Tetragonal Zn2PbS4 from first principles

Zn2PbS4 was built from Zn2SnSe4 (P-42m) by replacing Se by S, then replacing Sn by Pb.

The geometry is from HSE06 (VASP, 500 eV cutoff) under symmetry constraints. Single-point runs followed with rSCAN (GPAW). Values from r2SCAN (VASP) and the machine-learned potential PET-MAD-S 1.6 follow a separate relaxation.

Computing times, on virtual CPUs of a shared Intel Xeon server
Method | k-points | One run
HSE06 (VASP) | 3×3×3 | not given
r2SCAN (VASP) | 5×5×5 | not given
rSCAN (GPAW) | 5×5×5 | 5.7 min on 2 CPUs
TASK (VASP) | 5×5×5 | not given
HSE12 (VASP) | 3×3×3 | not given
PET-MAD-S 1.6 | n/a | under 1 s on 1 CPU
One run is the wall time to compute the 7-atom cell from scratch, at fixed geometry with those k-points, plus any analysis of its bands, orbitals and charges, which differs between methods. Semilocal runs correct the energies, forces and stresses of HSE06 (VASP) for a coarse k-mesh, and a single run's time leaves them out.

Spin-orbit coupling is left out of the properties listed below, though the crystal holds Pb. The formation energy's elemental references include the S8 molecule. The HSE06 k-mesh is coarse, which can put its gap about 0.05 eV off.

Tetragonal, P-42m (No. 111), with a = 5.448 Å, c = 5.479 Å
Zn 2e (0, 1/2, 0)
S 4n (0.230, 0.230, 0.754)
Pb 1b (1/2, 1/2, 1/2)

Zn has 4 S at 2.36 Å; Pb has 4 S at 2.50 Å.

Band gap (eV): HSE06 gives 1.11, r2SCAN gives 0.31, rSCAN gives 0.50
Formation energy (eV/atom): HSE06 gives −0.505, r2SCAN gives −0.574, PET-MAD-S 1.6 gives −0.601
Volume per atom (Å³): HSE06 gives 23.23, r2SCAN gives 22.96, PET-MAD-S 1.6 gives 23.30
Bulk modulus (GPa): PET-MAD-S 1.6 gives 45
Harmonic-mean hole mass (m_e): HSE06 gives 0.40, r2SCAN gives 0.26

In HSE06 the valence edge is mainly S p. PBEsol in the program GPAW disagrees on the band gap, giving 0.00 eV. The hybrid HSE12 in the program VASP disagrees on the band gap, giving 1.39 eV.

At 0 K, PET-MAD-S 1.6 finds no imaginary vibration in a supercell of 56 atoms.